Relaxed structures: TiCrN2

In TiCrN2, one Cr atom in 12 (site 1 of 2) was replaced by Mn or Sn. All runs used one cell of 48 atoms, in which the atoms and the lattice relaxed.

Mn substituting for Cr (site 1 of 2) in TiCrN2 (P-3m1), 1 in 12, spin-polarized, not the ground state, relaxed in r2SCAN:
{"group": "P3m1", "cell": {"a": 5.972, "c": 14.472}, "sites": [["Cr", "1b", "1/3", "2/3", 0.3335], ["Cr", "1c", "2/3", "1/3", 0.5005], ["Cr", "3d", 0.1666, 0.3331, 0.5005], ["Cr", "3d", 0.3338, 0.1669, 0.3337], ["Cr", "3d", 0.5002, 0.0004, 0.6671], ["Mn", "1a", 0, 0, 0.6641], ["N", "1a", 0, 0, 0.4167], ["N", "1a", 0, 0, 0.9154], ["N", "1b", "1/3", "2/3", 0.0852], ["N", "1b", "1/3", "2/3", 0.5839], ["N", "1c", "2/3", "1/3", 0.2531], ["N", "1c", "2/3", "1/3", 0.747], ["N", "3d", 0.0042, 0.5021, 0.4143], ["N", "3d", 0.1659, 0.3319, 0.252], ["N", "3d", 0.169, 0.3381, 0.7494], ["N", "3d", 0.3336, 0.1668, 0.0852], ["N", "3d", 0.3424, 0.1712, 0.5808], ["N", "3d", 0.5004, 0.0007, 0.9159], ["Ti", "1a", 0, 0, 0.169], ["Ti", "1b", "1/3", "2/3", 0.831], ["Ti", "1c", "2/3", "1/3", 0.0008], ["Ti", "3d", 0.0002, 0.5001, 0.1695], ["Ti", "3d", 0.1666, 0.3333, 0.0003], ["Ti", "3d", 0.3328, 0.1664, 0.8313]]}

Mn substituting for Cr (site 1 of 2) in TiCrN2 (P-3m1), 1 in 12, spin-polarized, not the ground state, relaxed in PBEsol:
{"group": "P3m1", "cell": {"a": 5.902, "c": 14.086}, "sites": [["Cr", "1b", "1/3", "2/3", 0.3354], ["Cr", "1c", "2/3", "1/3", 0.5018], ["Cr", "3d", 0.1671, 0.3342, 0.4994], ["Cr", "3d", 0.3334, 0.1667, 0.3349], ["Cr", "3d", 0.5006, 0.0012, 0.6651], ["Mn", "1a", 0, 0, 0.6628], ["N", "1a", 0, 0, 0.4194], ["N", "1a", 0, 0, 0.9131], ["N", "1b", "1/3", "2/3", 0.0869], ["N", "1b", "1/3", "2/3", 0.5811], ["N", "1c", "2/3", "1/3", 0.2589], ["N", "1c", "2/3", "1/3", 0.7409], ["N", "3d", 0.0002, 0.5001, 0.9131], ["N", "3d", 0.1666, 0.3333, 0.7416], ["N", "3d", 0.1667, 0.3334, 0.2587], ["N", "3d", 0.3302, 0.1651, 0.5815], ["N", "3d", 0.3335, 0.1667, 0.0868], ["N", "3d", 0.5005, 0.001, 0.419], ["Ti", "1a", 0, 0, 0.1741], ["Ti", "1b", "1/3", "2/3", 0.8262], ["Ti", "1c", "2/3", "1/3", 0.9997], ["Ti", "3d", 0.0003, 0.5001, 0.1741], ["Ti", "3d", 0.1668, 0.3336, 0.9998], ["Ti", "3d", 0.3333, 0.1667, 0.826]]}

Mn substituting for Cr (site 1 of 2) in TiCrN2 (P-3m1), 1 in 12, spin-polarized, not the ground state, relaxed in HSE06:
{"group": "P3m1", "cell": {"a": 5.948, "c": 14.469}, "sites": [["Cr", "1b", "1/3", "2/3", 0.3336], ["Cr", "1c", "2/3", "1/3", 0.4995], ["Cr", "3d", 0.1664, 0.3329, 0.5004], ["Cr", "3d", 0.3338, 0.1669, 0.3337], ["Cr", "3d", 0.5004, 0.0007, 0.6667], ["Mn", "1a", 0, 0, 0.6647], ["N", "1a", 0, 0, 0.4163], ["N", "1a", 0, 0, 0.9158], ["N", "1b", "1/3", "2/3", 0.0851], ["N", "1b", "1/3", "2/3", 0.5837], ["N", "1c", "2/3", "1/3", 0.252], ["N", "1c", "2/3", "1/3", 0.748], ["N", "3d", 0.0049, 0.5025, 0.4136], ["N", "3d", 0.1659, 0.3318, 0.2508], ["N", "3d", 0.1717, 0.3434, 0.752], ["N", "3d", 0.3337, 0.1668, 0.0852], ["N", "3d", 0.3466, 0.1733, 0.5795], ["N", "3d", 0.5007, 0.0013, 0.9165], ["Ti", "1a", 0, 0, 0.1674], ["Ti", "1b", "1/3", "2/3", 0.8336], ["Ti", "1c", "2/3", "1/3", 0.0012], ["Ti", "3d", 0.1661, 0.3322, 0.0007], ["Ti", "3d", 0.3322, 0.1661, 0.8326], ["Ti", "3d", 0.5001, 0.0002, 0.1679]]}

Sn substituting for Cr (site 1 of 2) in TiCrN2 (P-3m1), 1 in 12, spin-polarized, not the ground state, relaxed in r2SCAN:
{"group": "P3m1", "cell": {"a": 5.993, "c": 14.535}, "sites": [["Cr", "1b", "1/3", "2/3", 0.329], ["Cr", "1c", "2/3", "1/3", 0.4947], ["Cr", "3d", 0, 0.5, 0.6665], ["Cr", "3d", 0.169, 0.3379, 0.4943], ["Cr", "3d", 0.3327, 0.1664, 0.3298], ["N", "1a", 0, 0, 0.4163], ["N", "1a", 0, 0, 0.9172], ["N", "1b", "1/3", "2/3", 0.0865], ["N", "1b", "1/3", "2/3", 0.5836], ["N", "1c", "2/3", "1/3", 0.2535], ["N", "1c", "2/3", "1/3", 0.7482], ["N", "3d", 0.0012, 0.5006, 0.9177], ["N", "3d", 0.0012, 0.5006, 0.4156], ["N", "3d", 0.1666, 0.3332, 0.2537], ["N", "3d", 0.1687, 0.3373, 0.749], ["N", "3d", 0.333, 0.1665, 0.0863], ["N", "3d", 0.3426, 0.1713, 0.5808], ["Sn", "1a", 0, 0, 0.6611], ["Ti", "1a", 0, 0, 0.1703], ["Ti", "1b", "1/3", "2/3", 0.836], ["Ti", "1c", "2/3", "1/3", 0.0002], ["Ti", "3d", 0.1671, 0.3342, 0.0008], ["Ti", "3d", 0.3404, 0.1702, 0.837], ["Ti", "3d", 0.5001, 0.0002, 0.1698]]}

Sn substituting for Cr (site 1 of 2) in TiCrN2 (P-3m1), 1 in 12, spin-polarized, not the ground state, relaxed in PBEsol:
{"group": "P3m1", "cell": {"a": 5.946, "c": 14.266}, "sites": [["Cr", "1b", "1/3", "2/3", 0.3264], ["Cr", "1c", "2/3", "1/3", 0.4895], ["Cr", "3d", 0.1711, 0.3421, 0.4903], ["Cr", "3d", 0.3326, 0.1663, 0.3283], ["Cr", "3d", 0.5003, 0.0006, 0.6657], ["N", "1a", 0, 0, 0.4188], ["N", "1a", 0, 0, 0.9175], ["N", "1b", "1/3", "2/3", 0.0885], ["N", "1b", "1/3", "2/3", 0.5829], ["N", "1c", "2/3", "1/3", 0.258], ["N", "1c", "2/3", "1/3", 0.7463], ["N", "3d", 0.0008, 0.5004, 0.9179], ["N", "3d", 0.0015, 0.5008, 0.4158], ["N", "3d", 0.1663, 0.3325, 0.2578], ["N", "3d", 0.1688, 0.3376, 0.748], ["N", "3d", 0.3331, 0.1665, 0.0884], ["N", "3d", 0.3487, 0.1743, 0.5787], ["Sn", "1a", 0, 0, 0.6572], ["Ti", "1a", 0, 0, 0.1748], ["Ti", "1b", "1/3", "2/3", 0.8344], ["Ti", "1c", "2/3", "1/3", 0.0011], ["Ti", "3d", 0.1671, 0.3342, 0.0015], ["Ti", "3d", 0.3405, 0.1702, 0.8347], ["Ti", "3d", 0.5002, 0.0003, 0.1746]]}

Sn substituting for Cr (site 1 of 2) in TiCrN2 (P-3m1), 1 in 12, spin-polarized, not the ground state, relaxed in HSE06:
{"group": "P3m1", "cell": {"a": 5.963, "c": 14.503}, "sites": [["Cr", "1b", "1/3", "2/3", 0.3297], ["Cr", "1c", "2/3", "1/3", 0.4956], ["Cr", "3d", 0.1686, 0.3371, 0.4954], ["Cr", "3d", 0.3331, 0.1665, 0.3302], ["Cr", "3d", 0.5, 0.0001, 0.667], ["N", "1a", 0, 0, 0.4167], ["N", "1a", 0, 0, 0.9168], ["N", "1b", "1/3", "2/3", 0.0864], ["N", "1b", "1/3", "2/3", 0.583], ["N", "1c", "2/3", "1/3", 0.2532], ["N", "1c", "2/3", "1/3", 0.7472], ["N", "3d", 0.0013, 0.5006, 0.416], ["N", "3d", 0.0024, 0.5012, 0.9178], ["N", "3d", 0.1666, 0.3333, 0.2531], ["N", "3d", 0.1692, 0.3384, 0.7488], ["N", "3d", 0.3326, 0.1663, 0.0858], ["N", "3d", 0.3413, 0.1706, 0.5806], ["Sn", "1a", 0, 0, 0.6625], ["Ti", "1a", 0, 0, 0.1689], ["Ti", "1b", "1/3", "2/3", 0.8372], ["Ti", "1c", "2/3", "1/3", 0.9991], ["Ti", "3d", 0.1677, 0.3353, 0.0004], ["Ti", "3d", 0.3419, 0.1709, 0.8384], ["Ti", "3d", 0.5001, 0.0002, 0.1678]]}
